Relaxed structures: KNaPuCl6

Biaxial strain was applied to KNaPuCl6 in the (001) plane. Positive strain is tensile. Indices refer to the conventional cell of the ordered crystal (Cm). The atoms and the rest of the lattice relaxed, so that the only stress is the imposed one.

KNaPuCl6 (Cm), +1% biaxial strain in the (001) plane, spin-polarized, relaxed in PBEsol (VASP):
{"group": "Cm", "cell": {"a": 12.386, "b": 7.294, "c": 7.024, "beta": 124.15}, "sites": [["Cl", "2a", 0.2321, 0, 0.089], ["Cl", "2a", 0.2621, 0.5, 0.8667], ["Cl", "4b", 0.0645, 0.2367, 0.3214], ["Cl", "4b", 0.4383, 0.2421, 0.7086], ["K", "2a", 0.2505, 0.5, 0.2828], ["Na", "2a", 0.2489, 0, 0.6987], ["Pu", "2a", 0.0008, 0, 0.0027]]}

KNaPuCl6 (Cm), +2% biaxial strain in the (001) plane, spin-polarized, relaxed in PBEsol (VASP):
{"group": "Cm", "cell": {"a": 12.427, "b": 7.366, "c": 6.985, "beta": 123.8}, "sites": [["Cl", "2a", 0.2296, 0, 0.373], ["Cl", "2a", 0.265, 0.5, 0.6604], ["Cl", "4b", 0.0666, 0.2348, 0.809], ["Cl", "4b", 0.437, 0.2432, 0.1671], ["K", "2a", 0.246, 0.5, 0.2122], ["Na", "2a", 0.2515, 0, 0.8029], ["Pu", "2a", 0.001, 0, 0.9994]]}

KNaPuCl6 (Cm), +3% biaxial strain in the (001) plane, spin-polarized, relaxed in PBEsol (VASP):
{"group": "Cm", "cell": {"a": 12.394, "b": 7.438, "c": 6.942, "beta": 122.88}, "sites": [["Cl", "2a", 0.227, 0, 0.3707], ["Cl", "2a", 0.2679, 0.5, 0.6632], ["Cl", "4b", 0.0685, 0.2329, 0.8101], ["Cl", "4b", 0.4356, 0.2445, 0.1664], ["K", "2a", 0.2415, 0.5, 0.2062], ["Na", "2a", 0.2542, 0, 0.8069], ["Pu", "2a", 0.0012, 0, 0.9999]]}

KNaPuCl6 (Cm), +3% biaxial strain in the (001) plane, other dimensions held, spin-polarized, relaxed in PBEsol (VASP):
{"group": "Cm", "cell": {"a": 12.559, "b": 7.438, "c": 7.125, "beta": 124.21}, "sites": [["Cl", "2a", 0.2255, 0, 0.3748], ["Cl", "2a", 0.2682, 0.5, 0.6562], ["Cl", "4b", 0.0697, 0.2328, 0.8184], ["Cl", "4b", 0.434, 0.2458, 0.1582], ["K", "2a", 0.2481, 0.5, 0.2133], ["Na", "2a", 0.2499, 0, 0.8033], ["Pu", "2a", 0.0009, 0, 0.9991]]}
